Relaxed structures: C4H8N3O4P

Hydrostatic pressure was applied to C4H8N3O4P. The atoms and the lattice relaxed at each pressure.

C4H8N3O4P (P1), relaxed in HSE06+D3 (VASP):
20
Lattice="4.5347 -0.0057 0.0521 -0.9723 6.3522 -0.0207 -0.0679 -0.3723 6.5655" pbc="T T T"
O 0.758 3.534 0.326
P 4.195 -0.032 0.617
O 3.019 0.892 0.823
H 2.812 5.028 0.918
H 1.676 0.521 1.315
O 0.74 0.28 1.658
H 2.663 3.075 2.191
H 0.953 4.777 2.872
H 4.091 1.27 3.03
C 2.283 3.135 3.197
C 1.352 4.046 3.564
N 3.666 1.326 3.947
C 2.736 2.221 4.18
H 4.015 0.678 4.673
N 0.844 4.08 4.814
H 0.167 4.815 5.114
N 2.182 2.286 5.413
O -0.809 5.976 5.722
C 1.198 3.177 5.78
H 2.478 1.619 6.153

C4H8N3O4P (P1), relaxed in rVV10 (our DFT code):
20
Lattice="4.5866 -0.0627 -0.0181 -1.0633 6.2747 0.0066 -0.1658 -0.3529 6.5968" pbc="T T T"
O 0.778 3.463 0.327
P 3.234 6.175 0.587
O 3.129 0.864 0.841
H 2.794 4.868 0.877
H 1.749 0.456 1.364
O 0.82 0.204 1.729
H 2.487 3.007 2.138
H 0.771 4.718 2.848
H 3.96 1.225 2.937
C 2.141 3.079 3.163
C 1.2 3.994 3.541
N 3.584 1.281 3.885
C 2.638 2.176 4.145
H 3.971 0.64 4.611
N 0.721 4.033 4.817
H 0.037 4.766 5.133
N 2.117 2.246 5.41
C 1.108 3.129 5.795
O -0.943 5.946 5.79
H 2.442 1.582 6.153

C4H8N3O4P (P1), relaxed in r2SCAN+D3(BJ) (our DFT code):
20
Lattice="4.5381 -0.0568 -0.0169 -1.0443 6.2598 -0.0241 -0.1634 -0.3843 6.5447" pbc="T T T"
O 0.744 3.449 0.296
P 4.245 -0.087 0.566
O 3.076 0.85 0.808
H 2.776 4.875 0.837
H 1.724 0.467 1.328
O 0.797 0.236 1.69
H 2.502 2.987 2.117
H 0.798 4.693 2.817
H 3.948 1.212 2.929
C 2.144 3.054 3.13
C 1.21 3.965 3.505
N 3.552 1.255 3.86
C 2.618 2.148 4.108
H 3.925 0.617 4.583
N 0.721 3.998 4.765
H 0.041 4.727 5.075
N 2.085 2.213 5.355
C 1.086 3.09 5.732
O -0.929 5.898 5.71
H 2.397 1.547 6.09

C4H8N3O4P (P1), at 1.5 GPa, relaxed in HSE06+D3 (VASP):
20
Lattice="4.4984 -0.1053 -0.0011 -1.1027 6.0717 -0.0577 -0.1393 -0.4086 6.4347" pbc="T T T"
O 0.601 3.291 0.26
P 3.06 5.902 0.524
O 2.986 0.75 0.8
H 2.649 4.607 0.812
H 1.68 0.428 1.329
O 0.737 0.215 1.684
H 2.592 2.915 2.069
H 0.842 4.597 2.733
H 3.996 1.119 2.906
C 2.179 2.959 3.062
C 1.233 3.856 3.419
N 3.543 1.143 3.81
C 2.607 2.031 4.038
H 3.894 0.495 4.535
N 0.692 3.86 4.653
H -0.01 4.574 4.95
N 2.025 2.071 5.257
C 1.015 2.935 5.605
O -1.008 5.656 5.575
H 2.323 1.404 5.993

C4H8N3O4P (P1), at 1.5 GPa, relaxed in rVV10 (our DFT code):
20
Lattice="4.5426 -0.1558 -0.0351 -1.1827 6.0364 -0.0558 -0.1843 -0.4101 6.4636" pbc="T T T"
O 0.578 3.253 0.248
P 3.041 5.812 0.516
O 3.046 0.73 0.812
H 2.609 4.505 0.791
H 1.712 0.39 1.377
O 0.769 0.177 1.751
H 2.52 2.856 2.036
H 0.75 4.55 2.699
H 3.957 1.072 2.871
C 2.116 2.911 3.039
C 1.157 3.815 3.392
N 3.512 1.092 3.789
C 2.563 1.987 4.024
H 3.882 0.449 4.522
N 0.621 3.826 4.643
H -0.09 4.54 4.945
N 1.986 2.031 5.262
C 0.953 2.894 5.614
O -1.096 5.633 5.612
H 2.297 1.361 6.006

C4H8N3O4P (P1), at 1.5 GPa, relaxed in r2SCAN+D3(BJ) (our DFT code):
20
Lattice="4.4933 -0.1567 -0.027 -1.1712 6.0386 -0.0803 -0.1723 -0.4353 6.3781" pbc="T T T"
O 0.526 3.244 0.226
P 2.993 5.811 0.48
O 2.989 0.703 0.783
H 2.569 4.514 0.755
H 1.682 0.385 1.341
O 0.741 0.191 1.709
H 2.557 2.857 2.008
H 0.8 4.548 2.655
H 3.946 1.066 2.853
C 2.132 2.902 2.996
C 1.182 3.805 3.342
N 3.485 1.078 3.753
C 2.547 1.971 3.974
H 3.837 0.433 4.481
N 0.628 3.806 4.573
H -0.081 4.517 4.865
N 1.952 2.008 5.191
C 0.929 2.869 5.529
O -1.085 5.6 5.502
H 2.244 1.334 5.923

C4H8N3O4P (P1), at 3 GPa, relaxed in HSE06+D3 (VASP):
20
Lattice="4.4693 -0.1645 -0.0129 -1.1786 5.9126 -0.0837 -0.1525 -0.4295 6.3364" pbc="T T T"
O 0.496 3.173 0.23
P 2.95 5.663 0.494
O 2.948 0.665 0.79
H 2.542 4.368 0.765
H 1.672 0.378 1.337
O 0.721 0.189 1.699
H 2.583 2.81 1.997
H 0.803 4.482 2.631
H 3.966 1.022 2.85
C 2.143 2.851 2.978
C 1.188 3.742 3.318
N 3.486 1.03 3.739
C 2.549 1.918 3.956
H 3.834 0.385 4.468
N 0.625 3.737 4.541
H -0.091 4.442 4.83
N 1.946 1.952 5.163
C 0.925 2.806 5.492
O -1.096 5.47 5.464
H 2.24 1.284 5.899

C4H8N3O4P (P1), at 3 GPa, relaxed in rVV10 (our DFT code):
20
Lattice="4.5099 -0.2125 -0.0389 -1.2532 5.9048 -0.088 -0.1859 -0.4381 6.3557" pbc="T T T"
O 0.454 3.155 0.212
P 2.926 5.603 0.483
H 2.5 4.297 0.746
O 2.994 0.646 0.795
H 1.694 0.347 1.386
O 0.742 0.16 1.764
H 2.547 2.762 1.966
H 0.745 4.451 2.585
H 3.948 0.98 2.83
C 2.104 2.813 2.953
C 1.137 3.715 3.283
N 3.461 0.981 3.726
C 2.515 1.88 3.942
H 3.822 0.339 4.465
N 0.567 3.716 4.518
H -0.157 4.424 4.806
N 1.905 1.917 5.163
C 0.864 2.776 5.488
O -1.169 5.465 5.483
H 2.205 1.244 5.906

C4H8N3O4P (P1), at 3 GPa, relaxed in r2SCAN+D3(BJ) (our DFT code):
20
Lattice="4.4636 -0.2164 -0.0308 -1.2456 5.9085 -0.1026 -0.1737 -0.4531 6.2633" pbc="T T T"
O 0.41 3.152 0.201
P 2.884 5.6 0.458
H 2.467 4.303 0.716
O 2.948 0.614 0.771
H 1.672 0.336 1.352
O 0.721 0.168 1.724
H 2.571 2.763 1.937
H 0.787 4.453 2.542
H 3.923 0.976 2.805
C 2.112 2.807 2.908
C 1.155 3.709 3.233
N 3.429 0.973 3.687
C 2.495 1.871 3.892
H 3.778 0.33 4.419
N 0.572 3.706 4.449
H -0.147 4.412 4.728
N 1.873 1.906 5.093
C 0.843 2.763 5.406
O -1.154 5.447 5.377
H 2.155 1.228 5.824

C4H8N3O4P (P1), at 4.5 GPa, relaxed in HSE06+D3 (VASP):
20
Lattice="4.4446 -0.208 -0.0196 -1.2329 5.808 -0.1033 -0.1592 -0.4453 6.2484" pbc="T T T"
O 0.413 3.1 0.21
P 2.868 5.499 0.472
H 2.462 4.204 0.731
O 2.917 0.602 0.778
H 1.665 0.341 1.342
O 0.708 0.17 1.71
H 2.585 2.735 1.938
H 0.783 4.403 2.541
H 3.943 0.954 2.808
C 2.121 2.775 2.907
C 1.16 3.664 3.232
N 3.44 0.95 3.683
C 2.506 1.84 3.889
H 3.786 0.306 4.415
N 0.578 3.656 4.444
H -0.146 4.356 4.725
N 1.884 1.87 5.085
C 0.857 2.721 5.395
O -1.153 5.345 5.365
H 2.173 1.201 5.82

C4H8N3O4P (P1), at 4.5 GPa, relaxed in rVV10 (our DFT code):
20
Lattice="4.4824 -0.2536 -0.0433 -1.3026 5.8184 -0.1095 -0.1894 -0.4571 6.2629" pbc="T T T"
O 0.366 3.098 0.191
P 2.845 5.461 0.459
H 2.424 4.156 0.712
O 2.958 0.585 0.78
H 1.685 0.314 1.39
O 0.727 0.145 1.773
H 2.564 2.695 1.909
H 0.739 4.381 2.489
H 3.932 0.916 2.795
C 2.092 2.745 2.882
C 1.119 3.645 3.192
N 3.414 0.902 3.673
C 2.473 1.807 3.875
H 3.77 0.261 4.415
N 0.525 3.645 4.414
H -0.206 4.349 4.691
N 1.841 1.843 5.083
C 0.796 2.701 5.386
O -1.217 5.354 5.377
H 2.131 1.166 5.824

C4H8N3O4P (P1), at 4.5 GPa, relaxed in r2SCAN+D3(BJ) (our DFT code):
20
Lattice="4.4374 -0.2589 -0.0344 -1.2963 5.8261 -0.1182 -0.1759 -0.4661 6.164" pbc="T T T"
O 0.325 3.099 0.186
P 2.807 5.459 0.441
H 2.394 4.162 0.686
O 2.916 0.55 0.758
H 1.666 0.3 1.358
O 0.709 0.15 1.733
H 2.582 2.696 1.877
H 0.779 4.388 2.445
H 3.9 0.915 2.765
C 2.096 2.742 2.835
C 1.135 3.644 3.141
N 3.381 0.9 3.631
C 2.452 1.804 3.823
N 0.531 3.641 4.345
H 3.728 0.259 4.365
H -0.194 4.346 4.614
N 1.81 1.839 5.012
C 0.777 2.696 5.304
O -1.2 5.348 5.27
H 2.083 1.158 5.741
